Relaxed structures: Cr3Al4

In Cr3Al4, every Cr atom was replaced by Mn, Nb or Mo. Each began in the structure of Cr3Al4, and the atoms and the lattice relaxed within its symmetry.

Cr3Al4 (I4/mmm), spin-polarized, relaxed in r2SCAN (VASP):
{"group": "I4/mmm", "cell": {"a": 2.992, "c": 20.797}, "sites": [["Al", "4e", 0, 0, 0.1518], ["Al", "4e", 0, 0, 0.4297], ["Cr", "2a", 0, 0, 0], ["Cr", "4e", 0, 0, 0.279]]}

Nb3Al4 (I4/mmm), unstable to distortion according to a learned potential, relaxed in PBEsol (VASP):
{"group": "I4/mmm", "cell": {"a": 3.293, "c": 21.517}, "sites": [["Al", "4e", 0, 0, 0.1451], ["Al", "4e", 0, 0, 0.4232], ["Nb", "2a", 0, 0, 0], ["Nb", "4e", 0, 0, 0.2812]]}

Mo3Al4 (I4/mmm), unstable to distortion according to a learned potential, relaxed in PBEsol (VASP):
{"group": "I4/mmm", "cell": {"a": 3.198, "c": 20.645}, "sites": [["Al", "4e", 0, 0, 0.144], ["Al", "4e", 0, 0, 0.4317], ["Mo", "2a", 0, 0, 0], ["Mo", "4e", 0, 0, 0.2834]]}

Mo3Al4 (I4/mmm), held on the lattice of Cr3Al4, relaxed in r2SCAN (VASP):
{"group": "I4/mmm", "cell": {"a": 2.992, "c": 20.796}, "sites": [["Al", "4e", 0, 0, 0.1431], ["Al", "4e", 0, 0, 0.4288], ["Mo", "2a", 0, 0, 0], ["Mo", "4e", 0, 0, 0.285]]}

Mo3Al4 (I4/mmm), held on the lattice of Cr3Al4, relaxed in PBEsol (VASP):
{"group": "I4/mmm", "cell": {"a": 2.991, "c": 20.688}, "sites": [["Al", "4e", 0, 0, 0.1434], ["Al", "4e", 0, 0, 0.4291], ["Mo", "2a", 0, 0, 0], ["Mo", "4e", 0, 0, 0.2849]]}
